Tetragonal BaLuCuCoO5 from first principles

BaLuCuCoO5 was derived from BaLuCuFeO5 (P4mm) by replacing Fe by Co.

We optimised the atoms and lattice with plane-wave r2SCAN in VASP, keeping the symmetry. We then ran PBEsol+SOC (VASP) on the result. For comparison we relaxed it with PBEsol (VASP).

Computing times, on virtual CPUs of a shared Intel Xeon server
Method | k-points | One run
r2SCAN (VASP) | 9×9×5 | 4.6 min on 16 CPUs
PBEsol (VASP) | 9×9×5 | 4.8 min on 6 CPUs
PBEsol+SOC (VASP) | 9×9×5 | 5.9 min on 8 CPUs
rSCAN (VASP) | 9×9×5 | 15 min on 4 CPUs
MVS (VASP) | 9×9×5 | 11 min on 4 CPUs
sX-LDA (VASP) | 5×5×3 | 40 min on 16 CPUs
HSE06 (VASP) | 5×5×3 | 32 min on 16 CPUs
One run is the wall time to compute the 9-atom cell from scratch, at fixed geometry with those k-points, plus any analysis of its bands, orbitals and charges, which differs between methods.

A machine-learned potential finds that this structure, once disturbed, distorts and gains at least 6 meV per atom. r2SCAN tends to overstate a metal's moments. Optical values are for the mean permittivity over polarisations, from direct transitions, broadened by 0.1 eV or more, and lack excitons, local fields and phonons. They have a k-mesh of their own (16×16×8), which can leave them a few per cent off. Free electrons have Gaussian fillings of 0.2 eV here, and an assumed damping of 0.1 eV. In tests on known metals, the reflectance of orange or red light was typically 5 points off, but up to 30 in coloured ones such as copper and gold. Where d or f shells are partly filled, semilocal DFT can put their empty levels several eV too low, or make an insulator a metal, and the spectrum is then far off. In tests on known crystals, the index and extinction at 193 nm were typically 0.1 off, and at times 0.6. The spins were started parallel, and another order may lie lower. A review of the runs doubts the spin moment per atom and band gap from HSE06 (VASP) and sX-LDA (VASP), as the run may have ended in a false, metastable or unconverged electronic or spin state.

data_BaLuCuCoO5
_symmetry_space_group_name_H-M 'P4mm'
_symmetry_Int_Tables_number 99
_cell_length_a 3.853
_cell_length_b 3.853
_cell_length_c 7.57
_cell_angle_alpha 90
_cell_angle_beta 90
_cell_angle_gamma 90
loop_
_atom_site_label
_atom_site_fract_x
_atom_site_fract_y
_atom_site_fract_z
O1 0.5 0.5 0.9403
O2 0 0.5 0.2731
O3 0 0.5 0.6369
Co1 0.5 0.5 0.7054
Cu1 0.5 0.5 0.2547
Ba1 0 0 0.9884
Lu1 0 0 0.4656

Property | Method and value
Formation energy (eV/atom) | r2SCAN gives −2.273
Spin moment per atom (μB) | r2SCAN gives 0.42, PBEsol gives 0.02, PBEsol+SOC gives 0.33
Volume per atom (Å³) | r2SCAN gives 12.49
Reflectance at 589 nm (%) | r2SCAN gives 14.6
Refractive index at 589 nm | r2SCAN gives 1.98
Extinction coefficient at 193 nm | r2SCAN gives 0.63

It has no band gap in r2SCAN. PBEsol+DMFT in the program w2dynamics has no result, as it moved more charge than its fixed density allows.

At 0 K, the machine-learned potential MACE-MPA-0 finds it unstable, with imaginary vibration in a supercell of 36 atoms (down to 76i cm⁻¹).